Relaxed structures: K2FeO6I

One point defect at a time was put into K2FeO6I: I vacancy; Fe-on-I antisite; He interstitial. The perfect cell has 40 atoms. Its lattice was held, and the atoms relaxed.

A neutral I vacancy in K2FeO6I (Fm-3m), 40-atom cell, spin-polarized, not the ground state, relaxed in r2SCAN:
{"group": "Pm-3m", "cell": {"a": 7.847}, "sites": [["Fe", "1a", 0, 0, 0], ["Fe", "3c", 0, 0.5, 0.5], ["I", "3d", 0, 0, 0.5], ["K", "8g", 0.2582, 0.2582, 0.2582], ["O", "6e", 0, 0, 0.2597], ["O", "6f", 0.2134, 0.5, 0.5], ["O", "12h", 0, 0.2388, 0.5]]}

A neutral I vacancy in K2FeO6I (Fm-3m), 40-atom cell, spin-polarized, not the ground state, relaxed in PBEsol:
{"group": "Pm-3m", "cell": {"a": 7.849}, "sites": [["Fe", "1a", 0, 0, 0], ["Fe", "3c", 0, 0.5, 0.5], ["I", "3d", 0, 0, 0.5], ["K", "8g", 0.2581, 0.2581, 0.2581], ["O", "6e", 0, 0, 0.2561], ["O", "6f", 0.2113, 0.5, 0.5], ["O", "12h", 0, 0.241, 0.5]]}

A neutral I vacancy in K2FeO6I (Fm-3m), 40-atom cell, spin-polarized, not the ground state, relaxed in r2SCAN+rVV10:
{"group": "Pm-3m", "cell": {"a": 7.818}, "sites": [["Fe", "1a", 0, 0, 0], ["Fe", "3c", 0, 0.5, 0.5], ["I", "3d", 0, 0, 0.5], ["K", "8g", 0.2582, 0.2582, 0.2582], ["O", "6e", 0, 0, 0.2591], ["O", "6f", 0.2146, 0.5, 0.5], ["O", "12h", 0, 0.2394, 0.5]]}

A neutral Fe-on-I antisite in K2FeO6I (Fm-3m), 40-atom cell, spin-polarized, not the ground state, relaxed in r2SCAN:
{"group": "Pm-3m", "cell": {"a": 7.847}, "sites": [["Fe", "1a", 0, 0, 0], ["Fe", "1b", 0.5, 0.5, 0.5], ["Fe", "3c", 0, 0.5, 0.5], ["I", "3d", 0, 0, 0.5], ["K", "8g", 0.2527, 0.2527, 0.2527], ["O", "6e", 0, 0, 0.2598], ["O", "6f", 0.2603, 0.5, 0.5], ["O", "12h", 0, 0.2404, 0.5]]}

A neutral Fe-on-I antisite in K2FeO6I (Fm-3m), 40-atom cell, spin-polarized, not the ground state, relaxed in PBEsol:
{"group": "Pm-3m", "cell": {"a": 7.849}, "sites": [["Fe", "1a", 0, 0, 0], ["Fe", "1b", 0.5, 0.5, 0.5], ["Fe", "3c", 0, 0.5, 0.5], ["I", "3d", 0, 0, 0.5], ["K", "8g", 0.2538, 0.2538, 0.2538], ["O", "6e", 0, 0, 0.2566], ["O", "6f", 0.2569, 0.5, 0.5], ["O", "12h", 0, 0.2434, 0.5]]}

A neutral Fe-on-I antisite in K2FeO6I (Fm-3m), 40-atom cell, spin-polarized, not the ground state, relaxed in r2SCAN+rVV10:
{"group": "Pm-3m", "cell": {"a": 7.818}, "sites": [["Fe", "1a", 0, 0, 0], ["Fe", "1b", 0.5, 0.5, 0.5], ["Fe", "3c", 0, 0.5, 0.5], ["I", "3d", 0, 0, 0.5], ["K", "8g", 0.2527, 0.2527, 0.2527], ["O", "6e", 0, 0, 0.2592], ["O", "6f", 0.26, 0.5, 0.5], ["O", "12h", 0, 0.241, 0.5]]}

A neutral He interstitial in K2FeO6I (Fm-3m), 40-atom cell, spin-polarized, not the ground state, relaxed in r2SCAN:
{"group": "Cmmm", "cell": {"a": 11.097, "b": 11.097, "c": 7.847}, "sites": [["Fe", "4h", 0.2469, 0, 0.5], ["Fe", "4i", 0, 0.2485, 0], ["He", "2b", 0, 0.5, 0], ["I", "4g", 0.2482, 0, 0], ["I", "4j", 0, 0.2496, 0.5], ["K", "4k", 0, 0, 0.2501], ["K", "4l", 0, 0.5, 0.2692], ["K", "8m", 0.25, 0.25, 0.2505], ["O", "8n", 0, 0.2503, 0.26], ["O", "8o", 0.2494, 0, 0.241], ["O", "8p", 0.1265, 0.1186, 0], ["O", "8p", 0.1377, 0.3738, 0], ["O", "8q", 0.1199, 0.1292, 0.5], ["O", "8q", 0.1208, 0.3692, 0.5]]}

A neutral He interstitial in K2FeO6I (Fm-3m), 40-atom cell, spin-polarized, not the ground state, relaxed in PBEsol:
{"group": "Cmmm", "cell": {"a": 11.1, "b": 11.1, "c": 7.849}, "sites": [["Fe", "4h", 0.2469, 0, 0.5], ["Fe", "4i", 0, 0.2486, 0], ["He", "2b", 0, 0.5, 0], ["I", "4g", 0.2486, 0, 0], ["I", "4j", 0, 0.2496, 0.5], ["K", "4k", 0, 0, 0.2501], ["K", "4l", 0, 0.5, 0.2704], ["K", "8m", 0.25, 0.25, 0.2509], ["O", "8n", 0, 0.2503, 0.2579], ["O", "8o", 0.25, 0.5, 0.2428], ["O", "8p", 0.1254, 0.1198, 0], ["O", "8p", 0.1366, 0.3714, 0], ["O", "8q", 0.121, 0.1279, 0.5], ["O", "8q", 0.1219, 0.3703, 0.5]]}

A neutral He interstitial in K2FeO6I (Fm-3m), 40-atom cell, spin-polarized, not the ground state, relaxed in r2SCAN+rVV10:
{"group": "Cmmm", "cell": {"a": 11.057, "b": 11.057, "c": 7.818}, "sites": [["Fe", "4h", 0.2474, 0, 0.5], ["Fe", "4i", 0, 0.2489, 0], ["He", "2b", 0, 0.5, 0], ["I", "4g", 0.2482, 0, 0], ["I", "4j", 0, 0.2495, 0.5], ["K", "4k", 0, 0, 0.2501], ["K", "4l", 0, 0.5, 0.2691], ["K", "8m", 0.25, 0.25, 0.2505], ["O", "8n", 0, 0.2504, 0.2595], ["O", "8o", 0.2496, 0, 0.2415], ["O", "8p", 0.1263, 0.1189, 0], ["O", "8p", 0.1375, 0.3734, 0], ["O", "8q", 0.1201, 0.129, 0.5], ["O", "8q", 0.1211, 0.3695, 0.5]]}
